Computed properties of InBAlAs3 (Imm2)

InBAlAs3 was modelled from InGaAlAs3 (Imm2; itself made from In2GaAs3 by substitution) by replacing Ga by B.

We optimised the atoms and lattice with plane-wave PBEsol in Quantum ESPRESSO, keeping the symmetry. We then ran the hybrid HSE06 (our DFT code) on the result. For comparison we relaxed it with the machine-learned potential PET-OMAD-S.

Computing times, on virtual CPUs of a shared Intel Xeon (Granite Rapids) server
Method | k-points | One run
PBEsol (Quantum ESPRESSO) | 9×9×9 | 2.1 min on 6 CPUs
HSE06 (our DFT code) | 5×5×5 | not given
PET-OMAD-S | n/a | under 1 s on 1 CPU
One run is the wall time to compute the 6-atom cell from scratch, at fixed geometry with those k-points, plus any analysis of its bands, orbitals and charges, which differs between methods.

The crystal is orthorhombic (Imm2). Its primitive cell in POSCAR format:
InBAlAs3
1.0
0 -3.8225 0
-3.8481 0 0
1.924 -1.9113 -8.6054
Al B As In
1 1 3 1
Direct
0.6565 0.3435 0.687
0.0038 0.9962 0.9923
0.7406 0.7594 0.5187
0.0686 0.4314 0.8628
0.4401 0.0599 0.1198
0.3403 0.6597 0.3193

Al has 4 As at 2.41 to 2.44 Å; In has 4 As at 2.57 to 2.58 Å; B has 4 As at 2.20 to 2.22 Å.

Property | Method and value
Band gap (eV) | PBEsol gives 0.17, HSE06 gives 0.90
Formation energy (eV/atom) | PBEsol gives 0.013, PET-OMAD-S gives 0.002
Volume per atom (Å³) | PBEsol gives 21.10, PET-OMAD-S gives 21.09
Bulk modulus (GPa) | PET-OMAD-S gives 76

The PBEsol gap is so narrow that the bands may be crossed or inverted.

At 0 K, PET-OMAD-S finds no imaginary vibration in a supercell of 24 atoms.